Relaxed structures: AsSe2

Sheets with different numbers of layers were taken from layered AsSe2, stacked as in the bulk. Each sheet stands free in vacuum, and its atoms and in-plane lattice relaxed.

AsSe2 (C2/m), relaxed in HSE06+D3 (VASP):
{"group": "C2/m", "cell": {"a": 14.988, "b": 3.829, "c": 5.713, "beta": 109.02}, "sites": [["As", "4i", 0.1569, 0, 0.0613], ["Se", "4i", 0.0331, 0.5, 0.8393], ["Se", "4i", 0.213, 0, 0.7191]]}

AsSe2 (C2/m), relaxed in r2SCAN+rVV10 (our DFT code):
{"group": "C2/m", "cell": {"a": 14.965, "b": 3.854, "c": 5.711, "beta": 111.35}, "sites": [["As", "4i", 0.1567, 0, 0.0564], ["Se", "4i", 0.0274, 0.5, 0.8293], ["Se", "4i", 0.2095, 0, 0.7109]]}

A sheet of AsSe2 (C2/m), 1 layer, relaxed in r2SCAN+rVV10 (our DFT code):
6
Lattice="3.858 0 0 -1.929 7.4958 0 0 0 16.1653" pbc="T T F"
Se 1.929 3.805 6.545
Se 0 6.702 7.209
As 0 2.251 7.745
As 1.929 5.245 8.42
Se 1.929 0.794 8.956
Se 0 3.691 9.62

A sheet of AsSe2 (C2/m), 2 layers, relaxed in HSE06+D3 (VASP):
12
Lattice="3.8364 0 0 -1.9182 7.4923 0 0 0 21.3964" pbc="T T F"
Se 1.918 4.008 6.441
Se 0 6.908 7.113
As 0 2.458 7.627
As 1.918 5.46 8.303
Se 1.918 1.02 8.833
Se 0 3.914 9.487
Se 1.918 5.786 11.91
Se 1.918 1.187 12.563
As 0 4.239 13.094
As 1.918 7.241 13.77
Se 1.918 2.792 14.284
Se 0 5.691 14.955

A sheet of AsSe2 (C2/m), 2 layers, relaxed in rVV10 (our DFT code):
12
Lattice="3.9405 0 0 -1.9702 7.6572 0 0 0 21.3964" pbc="T T F"
Se 1.97 3.855 6.463
Se 0 6.893 7.166
As 0 2.312 7.753
As 1.97 5.369 8.354
Se 1.97 0.825 8.995
Se 0 3.836 9.64
Se 1.97 6.077 11.756
Se 1.97 1.431 12.401
As 0 4.544 13.042
As 1.97 7.601 13.644
Se 1.97 3.019 14.231
Se 0 6.057 14.934

A sheet of AsSe2 (C2/m), 2 layers, relaxed in r2SCAN+D3(BJ) (our DFT code):
12
Lattice="3.856 0 0 -1.928 7.4868 0 0 0 21.3964" pbc="T T F"
Se 1.928 3.847 6.486
Se 0 6.787 7.149
As 0 2.312 7.711
As 1.928 5.318 8.342
Se 1.928 0.857 8.929
Se 0 3.787 9.566
Se 1.928 5.905 11.831
Se 1.928 1.348 12.467
As 0 4.374 13.054
As 1.928 7.381 13.686
Se 1.928 2.905 14.247
Se 0 5.845 14.91

A sheet of AsSe2 (C2/m), 2 layers, relaxed in r2SCAN+rVV10 (our DFT code):
12
Lattice="3.8553 0 0 -1.9277 7.4803 0 0 0 21.3964" pbc="T T F"
Se 1.928 3.866 6.478
Se 0 6.806 7.136
As 0 2.331 7.7
As 1.928 5.34 8.332
Se 1.928 0.877 8.923
Se 0 3.809 9.556
Se 1.928 5.875 11.84
Se 1.928 1.327 12.474
As 0 4.343 13.064
As 1.928 7.353 13.696
Se 1.928 2.878 14.261
Se 0 5.818 14.918

A sheet of AsSe2 (C2/m), 3 layers, relaxed in HSE06+D3 (VASP):
18
Lattice="3.8349 0 0 -1.9175 7.486 0 0 0 26.6274" pbc="T T F"
Se 1.917 4.104 6.338
Se 0 7.003 7.009
As 0 2.556 7.527
As 1.917 5.556 8.2
Se 1.917 1.118 8.733
Se 0 4.013 9.387
Se 1.917 5.976 11.793
Se 1.917 1.413 12.442
As 0 4.439 12.989
As 1.917 7.457 13.638
Se 1.917 2.997 14.185
Se 0 5.92 14.834
Se 0 0.397 17.241
Se 1.917 3.292 17.894
As 0 6.34 18.428
As 0 1.854 19.1
Se 1.917 4.893 19.618
Se 1.917 0.306 20.289

A sheet of AsSe2 (C2/m), 3 layers, relaxed in rVV10 (our DFT code):
18
Lattice="3.9416 0 0 -1.9708 7.6735 0 0 0 26.6274" pbc="T T F"
Se 1.971 3.83 6.456
Se 0 6.867 7.171
As 0 2.283 7.741
As 1.971 5.337 8.354
Se 1.971 0.798 8.987
Se 0 3.801 9.634
Se 1.971 6.075 11.727
Se 1.971 1.476 12.382
As 0 4.556 13.038
As 1.971 7.639 13.589
Se 1.971 3.044 14.245
Se 0 6.119 14.9
Se 0 0.72 16.994
Se 1.971 3.723 17.64
As 0 6.857 18.273
As 0 2.238 18.886
Se 1.971 5.327 19.457
Se 1.971 0.691 20.172

A sheet of AsSe2 (C2/m), 3 layers, relaxed in r2SCAN+D3(BJ) (our DFT code):
18
Lattice="3.8547 0 0 -1.9274 7.4849 0 0 0 26.6274" pbc="T T F"
Se 1.927 3.866 6.449
Se 0 6.804 7.115
As 0 2.331 7.674
As 1.927 5.335 8.308
Se 1.927 0.877 8.894
Se 0 3.805 9.53
Se 1.927 5.953 11.775
Se 1.927 1.439 12.41
As 0 4.436 13.016
As 1.927 7.459 13.611
Se 1.927 2.971 14.217
Se 0 5.941 14.852
Se 0 0.604 17.097
Se 1.927 3.532 17.733
As 0 6.56 18.32
As 0 2.079 18.953
Se 1.927 5.09 19.512
Se 1.927 0.544 20.178

A sheet of AsSe2 (C2/m), 3 layers, relaxed in r2SCAN+rVV10 (our DFT code):
18
Lattice="3.8549 0 0 -1.9275 7.4813 0 0 0 26.6274" pbc="T T F"
Se 1.927 3.932 6.43
Se 0 6.872 7.091
As 0 2.398 7.651
As 1.927 5.405 8.286
Se 1.927 0.945 8.876
Se 0 3.874 9.508
Se 1.927 5.948 11.776
Se 1.927 1.442 12.405
As 0 4.43 13.017
As 1.927 7.459 13.61
Se 1.927 2.966 14.223
Se 0 5.941 14.852
Se 0 0.534 17.119
Se 1.927 3.463 17.752
As 0 6.483 18.341
As 0 2.01 18.977
Se 1.927 5.017 19.536
Se 1.927 0.475 20.198

A sheet of AsSe2 (C2/m), 5 layers, relaxed in HSE06+D3 (VASP):
30
Lattice="3.8374 0 0 -1.9187 7.4816 0 0 0 37.0895" pbc="T T F"
Se 1.919 4.093 6.185
Se 0 6.996 6.857
As 0 2.55 7.378
As 1.919 5.547 8.045
Se 1.919 1.113 8.583
Se 0 4.009 9.235
Se 1.919 6.027 11.621
Se 1.919 1.475 12.272
As 0 4.497 12.825
As 0 0.03 13.463
Se 1.919 3.056 14.017
Se 0 5.983 14.665
Se 0 0.688 17.021
Se 1.919 3.616 17.673
As 0 6.643 18.227
As 0 2.172 18.863
Se 1.919 5.199 19.417
Se 1.919 0.645 20.068
Se 0 2.832 22.424
Se 1.919 5.759 23.073
As 1.919 1.304 23.627
As 0 4.318 24.265
Se 1.919 7.34 24.818
Se 1.919 2.788 25.469
Se 0 4.806 27.855
Se 0 0.22 28.507
As 1.919 3.268 29.045
As 0 6.265 29.712
Se 0 1.819 30.233
Se 1.919 4.722 30.904

A sheet of AsSe2 (C2/m), 5 layers, relaxed in rVV10 (our DFT code):
30
Lattice="3.9446 0 0 -1.9723 7.7027 0 0 0 37.0895" pbc="T T F"
Se 1.972 3.777 6.49
Se 0 6.815 7.216
As 0 2.222 7.769
As 1.972 5.279 8.393
Se 1.972 0.735 9.015
Se 0 3.734 9.665
Se 1.972 6.034 11.743
Se 1.972 1.409 12.414
As 0 4.509 13.046
As 1.972 7.591 13.612
Se 1.972 3 14.258
Se 0 6.066 14.913
Se 0 0.67 16.96
Se 1.972 3.74 17.624
As 0 6.849 18.26
As 0 2.226 18.83
Se 1.972 5.335 19.465
Se 1.972 0.703 20.13
Se 0 3.009 22.177
Se 1.972 6.076 22.831
As 1.972 1.484 23.477
As 0 4.567 24.043
Se 1.972 7.667 24.675
Se 1.972 3.042 25.346
Se 0 5.342 27.424
Se 0 0.638 28.074
As 1.972 3.797 28.696
As 0 6.853 29.321
Se 0 2.261 29.874
Se 1.972 5.299 30.599

A sheet of AsSe2 (C2/m), 5 layers, relaxed in r2SCAN+D3(BJ) (our DFT code):
30
Lattice="3.8583 0 0 -1.9292 7.4915 0 0 0 37.0895" pbc="T T F"
Se 1.929 3.732 6.452
Se 0 6.674 7.122
As 0 2.198 7.678
As 1.929 5.2 8.31
Se 1.929 0.746 8.896
Se 0 3.674 9.533
Se 1.929 5.899 11.747
Se 1.929 1.381 12.388
As 0 4.386 12.99
As 1.929 7.404 13.583
Se 1.929 2.924 14.188
Se 0 5.893 14.824
Se 0 0.67 17.006
Se 1.929 3.641 17.646
As 0 6.651 18.248
As 0 2.175 18.842
Se 1.929 5.186 19.444
Se 1.929 0.665 20.084
Se 0 2.934 22.265
Se 1.929 5.903 22.901
As 1.929 1.422 23.507
As 0 4.44 24.1
Se 1.929 7.445 24.701
Se 1.929 2.927 25.343
Se 0 5.153 27.556
Se 0 0.589 28.193
As 1.929 3.626 28.779
As 0 6.628 29.412
Se 0 2.153 29.967
Se 1.929 5.095 30.637

A sheet of AsSe2 (C2/m), 5 layers, relaxed in r2SCAN+rVV10 (our DFT code):
30
Lattice="3.8546 0 0 -1.9273 7.4822 0 0 0 37.0895" pbc="T T F"
Se 1.927 4.059 6.339
Se 0 6.998 7.001
As 0 2.524 7.56
As 1.927 5.531 8.196
Se 1.927 1.071 8.785
Se 0 3.999 9.418
Se 1.927 6.082 11.682
Se 1.927 1.575 12.315
As 0 4.564 12.922
As 0 0.109 13.519
Se 1.927 3.102 14.131
Se 0 6.073 14.758
Se 0 0.672 17.007
Se 1.927 3.643 17.637
As 0 6.636 18.245
As 0 2.18 18.845
Se 1.927 5.172 19.452
Se 1.927 0.662 20.083
Se 0 2.742 22.331
Se 1.927 5.714 22.958
As 1.927 1.224 23.57
As 0 4.251 24.167
Se 1.927 7.241 24.775
Se 1.927 2.734 25.407
Se 0 4.816 27.672
Se 0 0.263 28.304
As 1.927 3.284 28.893
As 0 6.292 29.529
Se 0 1.817 30.088
Se 1.927 4.757 30.75
